Relaxed structures: GaAl3N4

One point defect at a time was put into GaAl3N4: Al vacancy (site 2 of 3); Al-on-Ga antisite. The perfect cell has 32 atoms. Its lattice was held, and the atoms relaxed.

GaAl3N4 (Pmn21), relaxed in PBEsol (VASP):
{"group": "Pmn2_1", "cell": {"a": 3.13, "b": 10.84, "c": 5.04}, "sites": [["Al", "2a", 0, 0.2883, 0], ["Al", "2a", 0, 0.7939, 0.9995], ["Al", "2a", 0, 0.9587, 0.4984], ["Ga", "2a", 0, 0.4568, 0.5018], ["N", "2a", 0, 0.2865, 0.3774], ["N", "2a", 0, 0.4538, 0.8864], ["N", "2a", 0, 0.7929, 0.3783], ["N", "2a", 0, 0.9594, 0.8782]]}

A neutral Al vacancy (site 2 of 3) in GaAl3N4 (Pmn21), 32-atom cell, spin-polarized, relaxed in PBEsol (VASP):
31
Lattice="-3.1298 0 -5.0401 3.1298 0 -5.0401 0 -10.8398 0" pbc="T T T"
Al 0 -7.689 -10.076
N 0 -5.85 -9.475
N 0 -0.29 -9.532
Al 0 -0.432 -7.681
Ga 0 -5.866 -7.537
N 0 -2.252 -7.099
N -1.542 -10.383 -7.005
N 1.542 -10.383 -7.005
N 0 -7.724 -6.971
N -1.568 -4.921 -6.926
N 1.568 -4.921 -6.926
Al 0 -2.034 -5.23
Al -1.569 -10.362 -5.104
Al 1.569 -10.362 -5.104
Al 0 -7.767 -5.071
Ga -1.493 -5.012 -5.01
Ga 1.493 -5.012 -5.01
N -1.573 -8.581 -4.451
N 1.573 -8.581 -4.451
N 0 -0.367 -4.466
N 0 -6.054 -4.423
N -0.822 -3.352 -4.228
N 0.822 -3.352 -4.228
Al -1.565 -8.595 -2.55
Al 1.565 -8.595 -2.55
Ga 0 -5.902 -2.496
Al 0 -0.424 -2.505
Al -1.466 -3.122 -2.426
Al 1.466 -3.122 -2.426
N 0 -7.742 -1.889
N 0 -2.153 -1.835

A neutral Al-on-Ga antisite in GaAl3N4 (Pmn21), 32-atom cell, relaxed in PBEsol (VASP):
32
Lattice="-3.1298 0 -5.0401 3.1298 0 -5.0401 0 -10.8398 0" pbc="T T T"
Al 0 -7.705 -10.069
Al 0 -2.237 -10.079
N 0 -5.917 -9.459
N 0 -0.44 -9.47
Al -1.563 -8.596 -7.557
Al 1.563 -8.596 -7.557
Al 0 -5.885 -7.561
Al -1.563 -3.138 -7.559
Al 1.563 -3.138 -7.559
Al 0 -0.448 -7.554
N 0 -7.691 -6.961
N -1.536 -4.942 -6.997
N 1.536 -4.942 -6.997
N -1.563 -10.395 -6.949
N 1.563 -10.395 -6.949
N 0 -2.246 -6.948
Al 0 -7.71 -5.051
Al -1.564 -10.391 -5.033
Al 1.564 -10.391 -5.033
Ga -1.569 -4.957 -5.048
Ga 1.569 -4.957 -5.048
Al 0 -2.237 -5.038
N 0 -5.921 -4.468
N -1.562 -8.593 -4.43
N 1.562 -8.593 -4.43
N -1.565 -3.11 -4.424
N 1.565 -3.11 -4.424
N 0 -0.441 -4.428
Ga 0 -5.887 -2.529
Al 0 -0.448 -2.513
N 0 -7.73 -1.893
N 0 -2.251 -1.909
